Na2Co3PdO6 (C2/m)

The starting structure is that of KPd2O3 (R-3m), with the Pd on one of its sites replaced by Co, and K replaced by Na.

VASP relaxed the atoms and the lattice in PBE+U, with PBE PAW potentials (O, Na_pv, Co, Pd), a 520 eV cutoff, Gaussian smearing of 0.05 eV, U = 3.32 eV on Co d and 5×5×5 k-points along the computed cell's own vectors. r2SCAN was run once at that geometry, with no U, from the same starting spins. The spins are collinear and spin–orbit coupling is left out, so no moment has an orbital part. An atom's moment is the part within a sphere round it, so the atoms' moments needn't add up to the cell's. In a test, such moments on V to Ni lay typically 0.2 to 0.4 μB from measured ordered moments. In a test, a search of spin orders like the one below ended with antiparallel spins for three in four known antiferromagnets, and with parallel ones for seven in eight ferromagnets.

Computing times, on virtual CPUs of a shared Intel Xeon server
Method | k-points | Work | Runs | Total CPU time
PBE+U (VASP) | 5×5×5 | 1 cell of 12 atoms, relaxed | 21 | 13 h
r2SCAN (VASP) | 5×5×5 | 1 cell of 12 atoms, fixed geometry | 1 | 76 min
A total includes any relaxation, mostly from another method's geometry, and further runs for band edges, spin states, other properties or references, whose cells and meshes can differ.

The relaxed crystal lies within 0.1 Å of the higher symmetry R-3m. In a test of crystals so near a higher symmetry, about one in twenty had stopped over 1 meV per atom short of its minimum. The PBE+U formation energy is against the pure elements, each relaxed by the same method but with no U on Co. It includes the fitted corrections of Wang et al. (2021) that the Materials Project uses: −0.687 eV for each O and −1.638 eV for each Co. In a test on known compounds, such values lay typically 0.05 eV per atom from measured enthalpies, and over 0.18 in one case of ten. It doesn't show whether the crystal is stable against other compounds.

Property | Method and value
Net spin moment of the 12-atom cell | PBE+U gives 3.00 μB, r2SCAN gives 3.00 μB
Formation energy | PBE+U gives −1.296 eV/atom
Volume | PBE+U gives 14.53 Å³ per atom

In PBE+U the state given has antiparallel spins that don't cancel, and a gap at the computed k-points. Its spins started with sizes of 4 μB on Co. The crystal was first relaxed from a start with parallel spins, and two other patterns of signs were then tried at that geometry. The lower lay 26 meV per atom of Co below the first state, so it was relaxed in its turn and is the one given. The first had parallel spins, with a net moment of 9.00 μB for this cell. An order that wasn't tried may lie lower. The same was done from low starting moments on Co, which ended 59 meV per atom higher, with up to 1.1 μB on Co. The relaxation kept the symmetry of the atoms and their starting spins. Any distortions of under 0.02 Å were then averaged out. The crystal started in the space group R-3m and ended in C2/m. That change may belong to this one state at 0 K, and need not be seen in a sample.

The crystal is monoclinic, C2/m (No. 12), with a = 10.441 Å, b = 6.015 Å, c = 6.560 Å, β = 122.2°. These and the sites are of the conventional cell, and the computed one has 12 atoms.

Element | Site | Position | Spin moment in PBE+U (μB) | Spin moment in r2SCAN (μB)
O | 8j | 0.1451, 0.2554, 0.1779 | 0.00 | 0.00
O | 4i | 0.1079, 0, 0.8179 | 0.13 | 0.17
Na | 4i | 0.1693, 0, 0.5118 | 0.00 | 0.00
Co | 4e | 1/4, 1/4, 0 | 2.65 | 2.58
Co | 2b | 0, 1/2, 0 | −2.62 | −2.51
Pd | 2a | 0, 0, 0 | 0.00 | −0.02